Relaxed structures: In3AlO6

Biaxial strain was applied to In3AlO6 in the (0001) plane. Positive strain is tensile. The atoms and the rest of the lattice relaxed, so that the only stress is the imposed one.

In3AlO6 (R3), -1.2% biaxial strain in the (0001) plane, relaxed in PBEsol:
{"group": "R3", "cell": {"a": 5.269, "c": 14.221}, "sites": [["Al", "3a", 0, 0, 0.1515], ["In", "3a", 0, 0, 0.364], ["In", "3a", 0, 0, 0.6437], ["In", "3a", 0, 0, 0.8575], ["O", "9b", 0.0128, 0.2872, 0.2431], ["O", "9b", 0.0418, 0.7069, 0.7513]]}

In3AlO6 (R3), -2.4% biaxial strain in the (0001) plane, relaxed in PBEsol:
{"group": "R3", "cell": {"a": 5.205, "c": 14.386}, "sites": [["Al", "3a", 0, 0, 0.1522], ["In", "3a", 0, 0, 0.363], ["In", "3a", 0, 0, 0.6448], ["In", "3a", 0, 0, 0.8564], ["O", "9b", 0.0137, 0.2881, 0.243], ["O", "9b", 0.0425, 0.707, 0.7515]]}

In3AlO6 (R3), -3.6% biaxial strain in the (0001) plane, relaxed in PBEsol:
{"group": "R3", "cell": {"a": 5.141, "c": 14.557}, "sites": [["Al", "3a", 0, 0, 0.1529], ["In", "3a", 0, 0, 0.3619], ["In", "3a", 0, 0, 0.646], ["In", "3a", 0, 0, 0.8553], ["O", "9b", 0.0146, 0.2892, 0.2429], ["O", "9b", 0.0431, 0.7069, 0.7517]]}

In3AlO6 (R3), -3.6% biaxial strain in the (0001) plane, other dimensions held, relaxed in PBEsol:
{"group": "R3", "cell": {"a": 5.141, "c": 14.062}, "sites": [["Al", "3a", 0, 0, 0.1519], ["In", "3a", 0, 0, 0.3647], ["In", "3a", 0, 0, 0.6447], ["In", "3a", 0, 0, 0.8582], ["O", "9b", 0.0154, 0.288, 0.2427], ["O", "9b", 0.0451, 0.7087, 0.7508]]}
